Relaxed structures: CdO

One point defect at a time was put into CdO: O vacancy; Li interstitial; H interstitial. The perfect cell has 32 atoms. Its lattice was held, and the atoms relaxed.

A neutral Li interstitial in CdO (F-43m), 32-atom cell, relaxed in PBEsol (VASP):
{"group": "I-43m", "cell": {"a": 10.147}, "sites": [["Cd", "8c", 0.242, 0.242, 0.758], ["Cd", "12d", 0, 0.25, 0.5], ["Cd", "12e", 0, 0, 0.266], ["Li", "2a", 0, 0, 0], ["O", "8c", 0.1137, 0.1137, 0.8863], ["O", "24g", 0.1239, 0.3704, 0.6296]]}

A neutral H interstitial in CdO (F-43m), 32-atom cell, relaxed in PBEsol (VASP):
33
Lattice="-5.0734 -5.0734 -5.0734 -5.0734 -5.0734 5.0734 -5.0734 5.0734 -5.0734" pbc="T T T"
O -8.872 -1.278 -6.388
Cd -12.756 -2.619 -5.303
Cd -10.017 0.122 -5.243
Cd -7.56 -2.509 -5.129
Cd -7.587 2.551 -5.116
O -8.83 -3.803 -3.906
O -6.303 -1.252 -3.87
O -6.316 3.822 -3.883
O -13.92 -3.783 -3.846
O -8.872 1.267 -3.845
O -11.734 -1.595 -3.526
H -12.309 -2.167 -2.951
Cd -12.661 -5.081 -2.599
Cd -7.573 -5.066 -2.627
Cd -5.071 -2.523 -2.6
Cd -7.56 0.008 -2.613
Cd -5.057 2.565 -2.627
Cd -9.957 -2.619 -2.504
Cd -2.61 0.184 -2.503
O -8.866 -6.289 -1.356
O -6.28 1.27 -1.357
O -11.414 -3.783 -1.34
O -6.342 -3.807 -1.315
O -3.772 -1.277 -1.341
O -8.83 -1.216 -1.32
Cd -10.138 -5.053 -0.069
Cd -7.574 -2.494 -0.057
Cd -5.043 -0.001 -0.07
Cd -10.117 0.021 -0.049
O -8.867 -3.764 1.167
O -6.316 -1.239 1.203
Cd -5.056 -2.494 2.461
O -6.28 -3.764 3.754
